Relaxed structures: AgAu4InSn2

In AgAu4InSn2, every In atom was replaced by Al, Pd, Sb or Pb. Each began in the structure of AgAu4InSn2, and the atoms and the lattice relaxed within its symmetry.

AgAu4InSn2 (Pmm2), unstable to distortion according to a learned potential, relaxed in SG4 (VASP):
{"group": "Pmm2", "cell": {"a": 5.107, "b": 6.191, "c": 4.91}, "sites": [["Ag", "1a", 0, 0, 0.6403], ["Au", "1b", 0, 0.5, 0.6387], ["Au", "1c", 0.5, 0, 0.3642], ["Au", "2h", 0.5, 0.244, 0.8571], ["In", "1d", 0.5, 0.5, 0.3684], ["Sn", "2g", 0, 0.244, 0.1371]]}

AgAu4InSn2 (Pmm2), unstable to distortion according to a learned potential, relaxed in r2SCAN (VASP) (doubtful: it relaxed to a cell whose proportions differ from the given one's by over 8%):
{"group": "Pmm2", "cell": {"a": 5.551, "b": 6.392, "c": 4.733}, "sites": [["Ag", "1a", 0, 0, 0.5832], ["Au", "1b", 0, 0.5, 0.5861], ["Au", "1c", 0.5, 0, 0.4204], ["Au", "2h", 0.5, 0.2427, 0.9139], ["In", "1d", 0.5, 0.5, 0.4108], ["Sn", "2g", 0, 0.2503, 0.0859]]}

AgAu4AlSn2 (Pmm2), unstable to distortion according to a learned potential, relaxed in SG4 (VASP):
{"group": "Pmm2", "cell": {"a": 4.871, "b": 6.348, "c": 4.795}, "sites": [["Ag", "1a", 0, 0, 0.6568], ["Al", "1d", 0.5, 0.5, 0.3673], ["Au", "1b", 0, 0.5, 0.6247], ["Au", "1c", 0.5, 0, 0.3572], ["Au", "2h", 0.5, 0.2694, 0.8475], ["Sn", "2g", 0, 0.2424, 0.1496]]}

AgAu4AlSn2 (Pmm2), unstable to distortion according to a learned potential, relaxed in r2SCAN (VASP):
{"group": "Pmm2", "cell": {"a": 4.827, "b": 6.887, "c": 4.713}, "sites": [["Ag", "1a", 0, 0, 0.6622], ["Al", "1d", 0.5, 0.5, 0.353], ["Au", "1b", 0, 0.5, 0.5959], ["Au", "1c", 0.5, 0, 0.3808], ["Au", "2h", 0.5, 0.2871, 0.8539], ["Sn", "2g", 0, 0.2346, 0.1502]]}

AgAu4PdSn2 (Pmm2), relaxed in SG4 (VASP):
{"group": "Pmm2", "cell": {"a": 4.527, "b": 6.308, "c": 5.014}, "sites": [["Ag", "1a", 0, 0, 0.6789], ["Au", "1b", 0, 0.5, 0.6687], ["Au", "1c", 0.5, 0, 0.334], ["Au", "2h", 0.5, 0.254, 0.8217], ["Pd", "1d", 0.5, 0.5, 0.3171], ["Sn", "2g", 0, 0.2556, 0.1789]]}

AgAu4PdSn2 (Pmm2), relaxed in r2SCAN (VASP):
{"group": "Pmm2", "cell": {"a": 4.507, "b": 6.462, "c": 5.122}, "sites": [["Ag", "1a", 0, 0, 0.6832], ["Au", "1b", 0, 0.5, 0.6607], ["Au", "1c", 0.5, 0, 0.344], ["Au", "2h", 0.5, 0.2577, 0.823], ["Pd", "1d", 0.5, 0.5, 0.3098], ["Sn", "2g", 0, 0.2555, 0.1781]]}

AgAu4SbSn2 (Pmm2), unstable to distortion according to a learned potential, relaxed in SG4 (VASP):
{"group": "Pmm2", "cell": {"a": 5.278, "b": 6.492, "c": 4.734}, "sites": [["Ag", "1a", 0, 0, 0.6187], ["Au", "1b", 0, 0.5, 0.6221], ["Au", "1c", 0.5, 0, 0.3864], ["Au", "2h", 0.5, 0.2293, 0.879], ["Sb", "1d", 0.5, 0.5, 0.3776], ["Sn", "2g", 0, 0.246, 0.1186]]}

AgAu4SbSn2 (Pmm2), unstable to distortion according to a learned potential, relaxed in r2SCAN (VASP):
{"group": "Pmm2", "cell": {"a": 5.559, "b": 6.939, "c": 4.663}, "sites": [["Ag", "1a", 0, 0, 0.5204], ["Au", "1b", 0, 0.5, 0.5289], ["Au", "1c", 0.5, 0, 0.5139], ["Au", "2h", 0.5, 0.214, 0.9973], ["Sb", "1d", 0.5, 0.5, 0.3901], ["Sn", "2g", 0, 0.2611, 0.0261]]}

AgAu4PbSn2 (Pmm2), unstable to distortion according to a learned potential, relaxed in SG4 (VASP):
{"group": "Pmm2", "cell": {"a": 4.495, "b": 6.832, "c": 5.401}, "sites": [["Ag", "1a", 0, 0, 0.6374], ["Au", "1b", 0, 0.5, 0.7501], ["Au", "1c", 0.5, 0, 0.3083], ["Au", "2h", 0.5, 0.2116, 0.8105], ["Pb", "1d", 0.5, 0.5, 0.4026], ["Sn", "2g", 0, 0.2319, 0.1403]]}

AgAu4AlSn2 (Pmm2), held on the lattice of AgAu4InSn2, relaxed in PBEsol (VASP):
{"group": "Pmm2", "cell": {"a": 5.166, "b": 6.293, "c": 4.835}, "sites": [["Ag", "1a", 0, 0, 0.634], ["Al", "1d", 0.5, 0.5, 0.3823], ["Au", "1b", 0, 0.5, 0.6099], ["Au", "1c", 0.5, 0, 0.379], ["Au", "2h", 0.5, 0.2694, 0.8676], ["Sn", "2g", 0, 0.2442, 0.1298]]}

AgAu4AlSn2 (Pmm2), held on the lattice of AgAu4InSn2, relaxed in SG4 (VASP):
{"group": "Pmm2", "cell": {"a": 5.106, "b": 6.191, "c": 4.91}, "sites": [["Ag", "1a", 0, 0, 0.6421], ["Al", "1d", 0.5, 0.5, 0.3817], ["Au", "1b", 0, 0.5, 0.6191], ["Au", "1c", 0.5, 0, 0.3665], ["Au", "2h", 0.5, 0.265, 0.858], ["Sn", "2g", 0, 0.2446, 0.1372]]}

AgAu4AlSn2 (Pmm2), held on the lattice of AgAu4InSn2, relaxed in r2SCAN (VASP) (doubtful: it relaxed to a cell whose proportions differ from the given one's by over 8%):
{"group": "Pmm2", "cell": {"a": 5.54, "b": 6.388, "c": 4.738}, "sites": [["Ag", "1a", 0, 0, 0.5861], ["Al", "1d", 0.5, 0.5, 0.4085], ["Au", "1b", 0, 0.5, 0.5787], ["Au", "1c", 0.5, 0, 0.4246], ["Au", "2h", 0.5, 0.2703, 0.9127], ["Sn", "2g", 0, 0.2497, 0.0883]]}
